Relaxed structures: ZnO

Biaxial strain was applied to ZnO in the (10-10) plane. Positive strain is tensile. The atoms and the rest of the lattice relaxed, so that the only stress is the imposed one.

ZnO (P63mc), relaxed in SCAN+rVV10 (VASP):
{"group": "P6_3mc", "cell": {"a": 3.23, "c": 5.195}, "sites": [["O", "2b", "1/3", "2/3", 0.3798], ["Zn", "2b", "1/3", "2/3", 0.9992]]}

ZnO (P63mc), -2.4% biaxial strain in the (10-10) plane, relaxed in HSE06 (VASP):
{"group": "Cmc2_1", "cell": {"a": 3.18, "b": 5.792, "c": 5.11}, "sites": [["O", "4a", 0, 0.3384, 0.6167], ["Zn", "4a", 0, 0.3362, 0.0043]]}

ZnO (P63mc), -2.4% biaxial strain in the (10-10) plane, relaxed in PBEsol (Quantum ESPRESSO):
{"group": "Cmc2_1", "cell": {"a": 3.154, "b": 5.757, "c": 5.09}, "sites": [["O", "4a", 0, 0.339, 0.6172], ["Zn", "4a", 0, 0.3364, 0.0038]]}

ZnO (P63mc), -2.4% biaxial strain in the (10-10) plane, relaxed in r2SCAN (VASP):
{"group": "Cmc2_1", "cell": {"a": 3.161, "b": 5.773, "c": 5.105}, "sites": [["O", "4a", 0, 0.3395, 0.6172], ["Zn", "4a", 0, 0.3358, 0.0038]]}

ZnO (P63mc), -2.4% biaxial strain in the (10-10) plane, relaxed in SCAN+rVV10 (VASP):
{"group": "Cmc2_1", "cell": {"a": 3.154, "b": 5.744, "c": 5.069}, "sites": [["O", "4a", 0, 0.3383, 0.6172], ["Zn", "4a", 0, 0.3369, 0.0038]]}

ZnO (P63mc), -1.2% biaxial strain in the (10-10) plane, relaxed in HSE06 (VASP):
{"group": "Cmc2_1", "cell": {"a": 3.219, "b": 5.717, "c": 5.173}, "sites": [["O", "4a", 0, 0.3359, 0.6186], ["Zn", "4a", 0, 0.3348, 0.0024]]}

ZnO (P63mc), -1.2% biaxial strain in the (10-10) plane, relaxed in PBEsol (Quantum ESPRESSO):
{"group": "Cmc2_1", "cell": {"a": 3.193, "b": 5.676, "c": 5.153}, "sites": [["O", "4a", 0, 0.3362, 0.6192], ["Zn", "4a", 0, 0.3348, 0.0018]]}

ZnO (P63mc), -1.2% biaxial strain in the (10-10) plane, relaxed in r2SCAN (VASP):
{"group": "Cmc2_1", "cell": {"a": 3.2, "b": 5.692, "c": 5.168}, "sites": [["O", "4a", 0, 0.337, 0.6192], ["Zn", "4a", 0, 0.334, 0.0018]]}

ZnO (P63mc), -1.2% biaxial strain in the (10-10) plane, relaxed in SCAN+rVV10 (VASP):
{"group": "Cmc2_1", "cell": {"a": 3.192, "b": 5.67, "c": 5.132}, "sites": [["O", "4a", 0, 0.3353, 0.6192], ["Zn", "4a", 0, 0.336, 0.0018]]}

ZnO (P63mc), +1.2% biaxial strain in the (10-10) plane, relaxed in HSE06 (VASP):
{"group": "Cmc2_1", "cell": {"a": 3.297, "b": 5.573, "c": 5.299}, "sites": [["O", "4a", 0, 0.3306, 0.8783], ["Zn", "4a", 0, 0.3322, 0.5007]]}

ZnO (P63mc), +1.2% biaxial strain in the (10-10) plane, relaxed in PBEsol (Quantum ESPRESSO):
{"group": "Cmc2_1", "cell": {"a": 3.27, "b": 5.519, "c": 5.278}, "sites": [["O", "4a", 0, 0.3303, 0.6226], ["Zn", "4a", 0, 0.3319, 0.9984]]}

ZnO (P63mc), +1.2% biaxial strain in the (10-10) plane, relaxed in r2SCAN (VASP):
{"group": "Cmc2_1", "cell": {"a": 3.277, "b": 5.537, "c": 5.293}, "sites": [["O", "4a", 0, 0.3303, 0.8772], ["Zn", "4a", 0, 0.3322, 0.5018]]}

ZnO (P63mc), +1.2% biaxial strain in the (10-10) plane, relaxed in SCAN+rVV10 (VASP):
{"group": "Cmc2_1", "cell": {"a": 3.27, "b": 5.513, "c": 5.256}, "sites": [["O", "4a", 0, 0.3299, 0.6218], ["Zn", "4a", 0, 0.3319, 0.9992]]}

ZnO (P63mc), +2.4% biaxial strain in the (10-10) plane, relaxed in HSE06 (VASP):
{"group": "Cmc2_1", "cell": {"a": 3.337, "b": 5.503, "c": 5.362}, "sites": [["O", "4a", 0, 0.3279, 0.877], ["Zn", "4a", 0, 0.3308, 0.502]]}

ZnO (P63mc), +2.4% biaxial strain in the (10-10) plane, relaxed in PBEsol (Quantum ESPRESSO):
{"group": "Cmc2_1", "cell": {"a": 3.309, "b": 5.443, "c": 5.341}, "sites": [["O", "4a", 0, 0.3273, 0.624], ["Zn", "4a", 0, 0.3305, 0.997]]}

ZnO (P63mc), +2.4% biaxial strain in the (10-10) plane, relaxed in r2SCAN (VASP):
{"group": "Cmc2_1", "cell": {"a": 3.316, "b": 5.463, "c": 5.356}, "sites": [["O", "4a", 0, 0.3273, 0.8758], ["Zn", "4a", 0, 0.3309, 0.5032]]}

ZnO (P63mc), +2.4% biaxial strain in the (10-10) plane, relaxed in SCAN+rVV10 (VASP):
{"group": "Cmc2_1", "cell": {"a": 3.309, "b": 5.433, "c": 5.319}, "sites": [["O", "4a", 0, 0.3269, 0.8759], ["Zn", "4a", 0, 0.3305, 0.5031]]}

ZnO (P63mc), +2.4% biaxial strain in the (10-10) plane, other dimensions held, relaxed in HSE06 (VASP):
{"group": "Cmc2_1", "cell": {"a": 3.337, "b": 5.644, "c": 5.362}, "sites": [["O", "4a", 0, 0.3308, 0.8785], ["Zn", "4a", 0, 0.3323, 0.5005]]}

ZnO (P63mc), +2.4% biaxial strain in the (10-10) plane, other dimensions held, relaxed in PBEsol (Quantum ESPRESSO):
{"group": "Cmc2_1", "cell": {"a": 3.309, "b": 5.597, "c": 5.341}, "sites": [["O", "4a", 0, 0.3307, 0.6223], ["Zn", "4a", 0, 0.3321, 0.9987]]}

ZnO (P63mc), +2.4% biaxial strain in the (10-10) plane, other dimensions held, relaxed in r2SCAN (VASP):
{"group": "Cmc2_1", "cell": {"a": 3.316, "b": 5.609, "c": 5.356}, "sites": [["O", "4a", 0, 0.33, 0.8775], ["Zn", "4a", 0, 0.3332, 0.5015]]}

ZnO (P63mc), +2.4% biaxial strain in the (10-10) plane, other dimensions held, relaxed in SCAN+rVV10 (VASP):
{"group": "Cmc2_1", "cell": {"a": 3.309, "b": 5.597, "c": 5.319}, "sites": [["O", "4a", 0, 0.3299, 0.878], ["Zn", "4a", 0, 0.3332, 0.501]]}
